Relaxed structures: Ti3NbN4

In Ti3NbN4, one Ti atom in 12 was replaced by Fe or Zr. All runs used one cell of 32 atoms, in which the atoms and the lattice relaxed.

Ti3NbN4 (Pm-3m), relaxed in r2SCAN:
{"group": "Pm-3m", "cell": {"a": 4.285}, "sites": [["N", "1b", 0.5, 0.5, 0.5], ["N", "3d", 0, 0, 0.5], ["Nb", "1a", 0, 0, 0], ["Ti", "3c", 0, 0.5, 0.5]]}

Ti3NbN4 (Pm-3m), relaxed in HSE06:
{"group": "Pm-3m", "cell": {"a": 4.258}, "sites": [["N", "1b", 0.5, 0.5, 0.5], ["N", "3d", 0, 0, 0.5], ["Nb", "1a", 0, 0, 0], ["Ti", "3c", 0, 0.5, 0.5]]}

Ti3NbN4 (Pm-3m), relaxed in HISS:
{"group": "Pm-3m", "cell": {"a": 4.245}, "sites": [["N", "1b", 0.5, 0.5, 0.5], ["N", "3d", 0, 0, 0.5], ["Nb", "1a", 0, 0, 0], ["Ti", "3c", 0, 0.5, 0.5]]}

Fe substituting for Ti in Ti3NbN4 (Pm-3m), 1 in 12, spin-polarized, relaxed in r2SCAN:
{"group": "I4/mmm", "cell": {"a": 8.566, "c": 8.575}, "sites": [["Fe", "2b", 0, 0, 0.5], ["N", "4d", 0, 0.5, 0.25], ["N", "4e", 0, 0, 0.2467], ["N", "8f", 0.25, 0.25, 0.25], ["N", "8i", 0, 0.2503, 0], ["N", "8j", 0, 0.2529, 0.5], ["Nb", "8h", 0.2496, 0.2496, 0.5], ["Ti", "2a", 0, 0, 0], ["Ti", "4c", 0, 0.5, 0], ["Ti", "16n", 0, 0.249, 0.2497]]}

Fe substituting for Ti in Ti3NbN4 (Pm-3m), 1 in 12, spin-polarized, relaxed in PBEsol:
{"group": "I4/mmm", "cell": {"a": 8.506, "c": 8.512}, "sites": [["Fe", "2b", 0, 0, 0.5], ["N", "4d", 0, 0.5, 0.25], ["N", "4e", 0, 0, 0.2474], ["N", "8f", 0.25, 0.25, 0.25], ["N", "8i", 0, 0.2503, 0], ["N", "8j", 0, 0.2523, 0.5], ["Nb", "8h", 0.2494, 0.2494, 0.5], ["Ti", "2a", 0, 0, 0], ["Ti", "4c", 0, 0.5, 0], ["Ti", "16n", 0, 0.249, 0.25]]}

Fe substituting for Ti in Ti3NbN4 (Pm-3m), 1 in 12, spin-polarized, relaxed in HISS (doubtful: the cells may be in different spin or electronic states, so their differences needn't come from the stated change):
{"group": "I4/mmm", "cell": {"a": 8.507, "c": 8.534}, "sites": [["Fe", "2b", 0, 0, 0.5], ["N", "4d", 0, 0.5, 0.25], ["N", "4e", 0, 0, 0.2481], ["N", "8f", 0.25, 0.25, 0.25], ["N", "8i", 0, 0.2505, 0], ["N", "8j", 0, 0.2566, 0.5], ["Nb", "8h", 0.2467, 0.2467, 0], ["Ti", "2a", 0, 0, 0], ["Ti", "4c", 0, 0.5, 0], ["Ti", "16n", 0, 0.2524, 0.2422]]}

Zr substituting for Ti in Ti3NbN4 (Pm-3m), 1 in 12, relaxed in r2SCAN:
{"group": "I4/mmm", "cell": {"a": 8.623, "c": 8.616}, "sites": [["N", "4d", 0, 0.5, 0.25], ["N", "4e", 0, 0, 0.2561], ["N", "8f", 0.25, 0.25, 0.25], ["N", "8i", 0, 0.2567, 0], ["N", "8j", 0, 0.2499, 0.5], ["Nb", "8h", 0.2469, 0.2469, 0.5], ["Ti", "2b", 0, 0, 0.5], ["Ti", "4c", 0, 0.5, 0], ["Ti", "16n", 0, 0.2542, 0.2555], ["Zr", "2a", 0, 0, 0]]}

Zr substituting for Ti in Ti3NbN4 (Pm-3m), 1 in 12, relaxed in PBEsol:
{"group": "I4/mmm", "cell": {"a": 8.563, "c": 8.557}, "sites": [["N", "4d", 0, 0.5, 0.25], ["N", "4e", 0, 0, 0.2566], ["N", "8f", 0.25, 0.25, 0.25], ["N", "8i", 0, 0.257, 0], ["N", "8j", 0, 0.2501, 0.5], ["Nb", "8h", 0.2476, 0.2476, 0.5], ["Ti", "2b", 0, 0, 0.5], ["Ti", "4c", 0, 0.5, 0], ["Ti", "16n", 0, 0.2535, 0.2539], ["Zr", "2a", 0, 0, 0]]}

Zr substituting for Ti in Ti3NbN4 (Pm-3m), 1 in 12, relaxed in HSE06:
{"group": "I4/mmm", "cell": {"a": 8.572, "c": 8.568}, "sites": [["N", "4d", 0, 0.5, 0.25], ["N", "4e", 0, 0, 0.256], ["N", "8f", 0.25, 0.25, 0.25], ["N", "8i", 0, 0.2571, 0], ["N", "8j", 0, 0.2496, 0.5], ["Nb", "8h", 0.246, 0.246, 0.5], ["Ti", "2b", 0, 0, 0.5], ["Ti", "4c", 0, 0.5, 0], ["Ti", "16n", 0, 0.2562, 0.2587], ["Zr", "2a", 0, 0, 0]]}
